Relaxed structures: AgCuCdSnSe4

In AgCuCdSnSe4, a fraction x of the Se atoms was replaced by S. Every composition used one cell of 8 atoms with 4 of these sites, and the atoms and the lattice relaxed.

AgCuCdSnSe4 (I-4), relaxed in HSE06 (our DFT code):
{"group": "I-4", "cell": {"a": 5.905, "c": 12.17}, "sites": [["Ag", "2a", 0, 0, 0], ["Cd", "2b", 0, 0, 0.5], ["Cu", "2d", 0, 0.5, 0.75], ["Se", "8g", 0.2428, 0.2559, 0.8658], ["Sn", "2c", 0, 0.5, 0.25]]}

AgCuCdSnSe4 (I-4), relaxed in LDA (CP2K):
{"group": "I-4", "cell": {"a": 5.779, "c": 11.95}, "sites": [["Ag", "2a", 0, 0, 0], ["Cd", "2b", 0, 0, 0.5], ["Cu", "2d", 0, 0.5, 0.75], ["Se", "8g", 0.2327, 0.2596, 0.8669], ["Sn", "2c", 0, 0.5, 0.25]]}

AgCuCdSnSe3S (P1), relaxed in PBEsol (our DFT code):
8
Lattice="-2.8723 2.887 5.9629 2.9014 -2.8941 5.9805 2.8386 2.8604 -5.9664" pbc="T T T"
Se 1.297 1.522 -1.601
Se 4.239 1.317 1.571
Cu 2.787 -0.073 2.914
Sn 0.003 2.904 2.981
Se 1.563 1.39 4.378
Cd -0.014 0.055 5.997
Ag -2.76 2.831 6.047
S -1.369 1.497 7.579

AgCuCdSnSe3S (P1), relaxed in HSE06 (our DFT code):
8
Lattice="-2.9121 2.933 6.0143 2.9423 -2.9378 6.0311 2.8829 2.9086 -6.0165" pbc="T T T"
Se 1.387 1.517 -1.629
Se 4.331 1.407 1.605
Cu 2.828 -0.078 2.944
Sn 0.011 2.95 3.005
Se 1.528 1.441 4.402
Cd -0.011 0.055 6.048
Ag -2.812 2.89 6.094
S -1.42 1.46 7.656

AgCuCdSnSe2S2 (P1), relaxed in PBEsol (our DFT code):
8
Lattice="-2.8231 2.8459 5.904 2.849 -2.8309 5.9093 2.8215 2.8292 -5.8967" pbc="T T T"
Se 1.302 1.504 -1.552
Ag 0.045 5.506 0.003
Se 4.22 1.309 1.565
Cu 2.703 0.033 2.956
Sn 0.054 2.862 2.959
S 1.507 1.392 4.307
Cd 0.042 0.099 5.91
S -1.319 1.51 7.517

AgCuCdSnSe2S2 (P1), relaxed in r2SCAN+rVV10 (our DFT code):
8
Lattice="-2.8154 2.8449 5.9484 2.8635 -2.8389 5.9687 2.8136 2.8372 -5.9454" pbc="T T T"
Se 1.313 1.507 -1.572
Ag 0.057 5.484 -0.003
Se 4.242 1.333 1.589
Cu 2.717 0.043 2.986
Sn 0.05 2.868 2.983
S 1.482 1.404 4.328
Cd 0.052 0.092 5.962
S -1.306 1.484 7.604

AgCuCdSnSe2S2 (P1), relaxed in HSE06 (our DFT code):
8
Lattice="-2.8699 2.8904 5.954 2.8983 -2.8752 5.9603 2.8685 2.8738 -5.9466" pbc="T T T"
Se 1.393 1.499 -1.585
Ag 0.049 5.623 0.005
Se 4.316 1.389 1.595
Cu 2.744 0.029 2.982
Sn 0.057 2.897 2.984
S 1.473 1.444 4.334
Cd 0.044 0.094 5.959
S -1.372 1.463 7.593

AgCuCdSnSe2S2 (P1), relaxed in LDA (CP2K):
8
Lattice="-2.8034 2.8222 5.8564 2.8243 -2.8118 5.8615 2.802 2.8104 -5.8513" pbc="T T T"
Se 1.29 1.484 -1.544
Ag 0.042 5.466 0.002
Se 4.195 1.301 1.552
Cu 2.688 0.035 2.932
Sn 0.053 2.842 2.934
S 1.493 1.387 4.265
Cd 0.037 0.087 5.861
S -1.319 1.499 7.462

AgCuCdSnSeS3 (P1), relaxed in PBEsol (our DFT code):
8
Lattice="-2.8148 2.8282 5.8518 2.8192 -2.8162 5.8481 2.7762 2.7777 -5.8459" pbc="T T T"
Se 1.262 1.455 -1.551
S 4.157 1.307 1.567
Cu 2.745 0.063 2.843
Sn 0.017 2.791 2.927
S 1.49 1.336 4.243
Cd 0.066 0.04 5.881
Ag 2.716 2.685 5.936
S -1.328 1.487 7.419

AgCuCdSnSeS3 (P1), relaxed in HSE06 (our DFT code):
8
Lattice="-2.8551 2.8753 5.9033 2.8639 -2.861 5.9007 2.8201 2.826 -5.8965" pbc="T T T"
Se 1.346 1.455 -1.581
S 4.252 1.392 1.596
Cu 2.784 0.067 2.873
Sn 0.016 2.834 2.952
S 1.45 1.392 4.273
Cd 0.064 0.036 5.932
Ag 2.783 2.748 5.985
S -1.376 1.443 7.502

AgCuCdSnS4 (I-4), relaxed in r2SCAN+rVV10 (our DFT code):
{"group": "I-4", "cell": {"a": 5.541, "c": 11.699}, "sites": [["Ag", "2a", 0, 0, 0], ["Cd", "2b", 0, 0, 0.5], ["Cu", "2d", 0, 0.5, 0.75], ["S", "8g", 0.2392, 0.2594, 0.8637], ["Sn", "2c", 0, 0.5, 0.25]]}

AgCuCdSnS4 (I-4), relaxed in HSE06 (our DFT code):
{"group": "I-4", "cell": {"a": 5.623, "c": 11.691}, "sites": [["Ag", "2a", 0, 0, 0], ["Cd", "2b", 0, 0, 0.5], ["Cu", "2d", 0, 0.5, 0.75], ["S", "8g", 0.2448, 0.7464, 0.6362], ["Sn", "2c", 0, 0.5, 0.25]]}

AgCuCdSnS4 (I-4), relaxed in LDA (CP2K):
{"group": "I-4", "cell": {"a": 5.487, "c": 11.498}, "sites": [["Ag", "2a", 0, 0, 0], ["Cd", "2b", 0, 0, 0.5], ["Cu", "2d", 0, 0.5, 0.75], ["S", "8g", 0.2341, 0.2588, 0.8644], ["Sn", "2c", 0, 0.5, 0.25]]}
